Relaxed structures from a DFT study of Bi on As's site in AlAs (F-43m)

They can include metastable forms and reference structures, such as a clean host or a free molecule. Learned potentials proposed many of the starting structures, and made any amorphous part.

A periodic cell (Al27As26Bi, charge +1, net moment 1 μB), relaxed in DD-RSH-CAM:
54
Lattice="-8.5181 0 8.5181 0 8.5181 8.5181 -8.5181 8.5181 0" pbc="T T T"
Al -0.102 3.025 2.943
Al -5.551 8.4 2.966
As -4.257 4.256 4.252
As -7.103 7.069 4.285
As -9.933 9.913 4.254
Al -2.837 2.861 5.676
Al -11.355 5.683 5.675
Al -5.678 5.669 5.68
Al -8.497 8.517 5.694
Al -5.669 11.348 5.698
Al -8.519 14.189 5.674
As -7.141 4.289 7.073
As -9.949 7.118 7.092
As -4.255 7.089 7.088
As -12.776 9.916 7.1
As -7.088 9.936 7.103
As -9.935 12.771 7.1
Al -5.581 3.023 8.413
Al -0.123 8.402 8.385
Al -8.521 5.719 8.517
Al -2.841 5.676 8.512
Al -11.341 8.522 8.544
Al -5.668 8.509 8.511
Al -8.512 11.35 8.515
Al -2.857 11.346 8.51
Al -5.686 14.179 8.525
As -9.96 4.284 9.893
As -12.751 7.064 9.927
As -7.096 7.115 9.937
Bi -15.615 9.878 9.935
As -9.926 9.945 9.942
As -4.266 9.939 9.931
As -7.101 12.767 9.938
As -9.959 15.584 9.942
As -12.75 12.805 9.973
Al -2.851 8.518 11.333
Al -11.349 5.671 11.353
Al -5.673 5.718 11.358
Al -8.526 8.509 11.361
Al -11.342 11.343 11.365
Al -5.678 11.353 11.353
Al -8.508 14.184 11.351
As -9.941 7.086 12.779
As -12.752 9.945 12.808
As -7.104 9.94 12.76
As -15.574 12.806 12.801
As -9.937 12.784 12.773
As -12.77 15.638 12.786
Al -11.352 8.513 14.196
Al -5.702 8.524 14.181
Al -8.522 11.345 14.175
As -9.963 9.952 15.588
As -12.773 12.789 15.615
As -15.606 15.58 15.588

A periodic cell (Al27As26Bi, charge +4), relaxed in DD-RSH-CAM:
54
Lattice="-8.5181 0 8.5181 0 8.5181 8.5181 -8.5181 8.5181 0" pbc="T T T"
Al -8.476 5.65 2.832
Al -2.849 5.685 2.869
Al -0.267 3.1 3.061
Al -5.436 8.382 3.083
As -4.263 4.244 4.252
As -7.116 7.084 4.28
As -9.947 9.854 4.276
Al -2.836 2.886 5.678
Al -11.355 5.687 5.678
Al -5.653 5.679 5.675
Al -0.036 5.68 5.682
Al -8.481 8.517 5.741
Al -2.836 8.495 5.681
Al -5.668 11.338 5.749
As -7.167 4.276 7.062
As -9.939 7.093 7.093
As -4.265 7.097 7.107
As -12.757 9.854 7.084
As -7.087 9.935 7.125
As -9.915 12.756 7.116
Al -5.451 3.102 8.24
Al -0.258 8.391 8.239
Al -8.509 5.729 8.528
Al -2.828 5.683 8.472
Al -5.682 8.515 8.528
Al -8.492 11.343 8.539
Al -2.914 11.352 8.514
Al -5.686 14.169 8.549
Al -11.292 8.52 8.55
As -9.975 4.276 9.865
As -12.755 7.086 9.907
As -7.099 7.11 9.934
As -9.907 9.937 9.944
As -4.283 9.94 9.931
As -7.091 12.765 9.94
Bi -15.598 9.799 9.975
As -12.757 12.761 10.008
As -9.926 15.617 9.987
Al -5.698 5.723 11.34
Al -8.506 8.517 11.35
Al -2.906 8.525 11.332
Al -5.686 11.349 11.347
Al -11.278 11.338 11.369
As -9.925 7.097 12.767
As -7.102 9.942 12.75
As -12.71 9.994 12.837
As -15.55 12.763 12.795
As -9.933 12.814 12.77
As -12.777 15.6 12.773
Al -5.701 8.522 14.125
Al -8.518 11.353 14.122
As -10.003 10.014 15.547
As -12.782 12.81 15.614
As -15.568 15.608 15.613

A periodic cell (Al27As26Bi, charge +3, net moment 1 μB), relaxed in DD-RSH-CAM:
54
Lattice="-8.5181 0 8.5181 0 8.5181 8.5181 -8.5181 8.5181 0" pbc="T T T"
Al -5.684 5.665 0.018
Al -8.493 5.664 2.833
Al -2.845 5.683 2.863
Al -0.197 3.06 3.014
Al -5.478 8.396 3.043
As -4.264 4.238 4.251
As -7.108 7.07 4.284
As -9.947 9.873 4.274
Al -2.837 2.879 5.678
Al -11.355 5.693 5.678
Al -5.656 5.68 5.674
Al -0.023 5.681 5.683
Al -8.485 8.52 5.718
Al -2.837 8.495 5.678
Al -5.667 11.35 5.724
As -7.147 4.282 7.062
As -9.942 7.104 7.091
As -4.262 7.088 7.105
As -12.76 9.873 7.084
As -7.085 9.936 7.114
As -9.921 12.752 7.11
Al -5.504 3.059 8.314
Al -0.204 8.408 8.302
Al -8.516 5.725 8.518
Al -2.829 5.681 8.487
Al -11.316 8.522 8.547
Al -5.678 8.516 8.522
Al -8.499 11.347 8.532
Al -2.885 11.356 8.511
As -9.971 4.282 9.885
As -12.751 7.073 9.921
As -7.098 7.104 9.935
As -9.918 9.936 9.946
As -4.272 9.938 9.928
As -7.093 12.767 9.939
Bi -15.596 9.842 9.958
As -12.75 12.783 9.986
As -9.948 15.595 9.964
Al -2.88 8.525 11.333
Al -5.684 11.349 11.348
Al -5.683 5.721 11.352
Al -8.512 8.517 11.354
Al -11.307 11.349 11.367
As -9.927 7.088 12.77
As -7.105 9.939 12.76
As -12.717 9.974 12.832
As -15.567 12.785 12.802
As -9.937 12.8 12.774
As -12.772 15.617 12.779
Al -8.522 11.357 14.148
Al -5.7 8.524 14.151
As -9.996 9.983 15.555
As -12.776 12.799 15.613
As -15.589 15.593 15.599
